Relaxed structures: CsGeCl3

In CsGeCl3, every Ge atom was replaced by Cd or Pb. Each began in the structure of CsGeCl3, and the atoms and the lattice relaxed within its symmetry.

CsGeCl3 (R3m), relaxed in PBEsol (VASP):
{"group": "R3m", "cell": {"a": 7.451, "c": 9.194}, "sites": [["Cl", "9b", 0.0174, 0.5087, 0.0104], ["Cs", "3a", 0, 0, 0.9999], ["Ge", "3a", 0, 0, 0.4871]]}

CsCdCl3 (R3m), held on the lattice of CsGeCl3, relaxed in PBEsol (VASP):
{"group": "R3m", "cell": {"a": 7.453, "c": 9.192}, "sites": [["Cd", "3a", 0, 0, 0.5034], ["Cl", "9b", 0.1667, 0.3335, 0.337], ["Cs", "3a", 0, 0, 0.0035]]}
